Relaxed structures: HfTeSe4

In HfTeSe4, every Te atom was replaced by W or Po. Each began in the structure of HfTeSe4, and the atoms and the lattice relaxed within its symmetry.

HfTeSe4 (P2/m), relaxed in r2SCAN+rVV10:
{"group": "P2/m", "cell": {"a": 6.167, "b": 3.837, "c": 6.791, "beta": 90.74}, "sites": [["Hf", "1a", 0, 0, 0], ["Se", "2m", 0.2579, 0, 0.3202], ["Se", "2n", 0.2508, 0.5, 0.8437], ["Te", "1f", 0, 0.5, 0.5]]}

HfTeSe4 (P2/m), relaxed in rVV10:
{"group": "P2/m", "cell": {"a": 6.109, "b": 3.904, "c": 6.912, "beta": 90.72}, "sites": [["Hf", "1a", 0, 0, 0], ["Se", "2m", 0.2656, 0, 0.3178], ["Se", "2n", 0.2578, 0.5, 0.8461], ["Te", "1f", 0, 0.5, 0.5]]}

HfWSe4 (P2/m), relaxed in rVV10:
{"group": "P2/m", "cell": {"a": 6.209, "b": 3.579, "c": 6.258, "beta": 90.19}, "sites": [["Hf", "1a", 0, 0, 0], ["Se", "2m", 0.3433, 0, 0.2606], ["Se", "2n", 0.1749, 0.5, 0.7339], ["W", "1e", 0.5, 0.5, 0]]}

HfPoSe4 (P2/m), relaxed in rVV10:
{"group": "P2/m", "cell": {"a": 6.135, "b": 3.95, "c": 7.0, "beta": 90.85}, "sites": [["Hf", "1a", 0, 0, 0], ["Po", "1f", 0, 0.5, 0.5], ["Se", "2m", 0.2699, 0, 0.3124], ["Se", "2n", 0.2578, 0.5, 0.8523]]}
